Relaxed structures: AlRhCo2

The amount of Ag in AlRhCo2 was varied, by putting it in place of one Rh atom in cells of 32 and 16 atoms. In each cell the atoms and the lattice relaxed.

Ag substituting for Rh in AlRhCo2 (Pmmm), 12.5% Ag, spin-polarized, relaxed in PBEsol (VASP):
{"group": "Fmmm", "cell": {"a": 10.201, "b": 10.523, "c": 14.245}, "sites": [["Ag", "4b", 0, 0, 0.5], ["Al", "8d", 0.25, 0, 0.25], ["Al", "8e", 0.25, 0.25, 0], ["Al", "8f", 0.25, 0.25, 0.25], ["Al", "8g", 0.2466, 0, 0], ["Co", "32p", 0.126, 0.1241, 0.1259], ["Co", "32p", 0.1299, 0.1278, 0.3741], ["Rh", "4a", 0, 0, 0], ["Rh", "8c", 0, 0.25, 0.25], ["Rh", "8h", 0, 0.245, 0], ["Rh", "8i", 0, 0, 0.2524]]}

Ag substituting for Rh in AlRhCo2 (Pmmm), 25% Ag, spin-polarized, relaxed in PBEsol (VASP) (doubtful):
{"group": "Fmmm", "cell": {"a": 7.14, "b": 10.229, "c": 10.565}, "sites": [["Ag", "4a", 0, 0, 0], ["Al", "8c", 0, 0.25, 0.25], ["Al", "8h", 0, 0.246, 0.5], ["Co", "32p", 0.2492, 0.1294, 0.3733], ["Rh", "4b", 0, 0, 0.5], ["Rh", "8i", 0, 0, 0.2547]]}
